CoPd7B4 (Amm2)

This crystal was modelled from CoNi7B4 (Amm2; itself made from Ni2B by substitution) by replacing Ni by Pd.

How was it computed?
We optimised the atoms and lattice with plane-wave PBEsol in VASP, keeping the symmetry. We then ran r2SCAN (VASP) on the result. For comparison we relaxed it with the machine-learned potential PET-OMat-S.

Computing times, on virtual CPUs of a shared AMD EPYC server
Method | k-points | One run
PBEsol (VASP) | 5×9×9 | 3.3 min on 12 CPUs
r2SCAN (VASP) | 5×9×9 | 10 min on 12 CPUs
v2-sregTM (VASP) | 5×9×9 | 7.4 min on 12 CPUs
PET-OMat-S | n/a | under 1 s on 1 CPU
One run is the wall time to compute the 12-atom cell from scratch, at fixed geometry with those k-points, plus any analysis of its bands, orbitals and charges, which differs between methods.

A machine-learned potential finds that this structure, once disturbed, distorts and gains at least 44 meV per atom. The density of states is a broadened average over interpolated bands, and can be 20% or more from the value at the Fermi level itself. The spins were started parallel, and another order may lie lower.

Where are the atoms?
data_CoPd7B4
_symmetry_space_group_name_H-M 'Amm2'
_symmetry_Int_Tables_number 38
_cell_length_a 7.531
_cell_length_b 4.713
_cell_length_c 7.542
_cell_angle_alpha 90
_cell_angle_beta 90
_cell_angle_gamma 90
loop_
_atom_site_label
_atom_site_fract_x
_atom_site_fract_y
_atom_site_fract_z
B1 0.264 0.2098 0.0028
Co1 0.5 0 0.0731
Pd1 0.5 0 0.4196
Pd2 0.3288 0 0.7389
Pd3 0 0 0.9241
Pd4 0.1763 0 0.2593
Pd5 0 0 0.5756

What is known of its stability?
At 0 K, PET-OMat-S finds it unstable, with imaginary vibration at the zone centre (down to 87i cm⁻¹).

What does the calculation predict?
Method | Formation energy (eV/atom) | Spin moment per atom (μB) | Volume per atom (Å³) | Density of states within 0.4 eV of E_F (states/eV per atom)
PBEsol | −0.129 | 0.03 | 11.15 | 0.53
PET-OMat-S | −0.074 | n/a | 11.61 | n/a
r2SCAN | n/a | 0.10 | n/a | 0.40

It has no band gap in PBEsol, and the states at the Fermi level are mainly Pd d and Co d.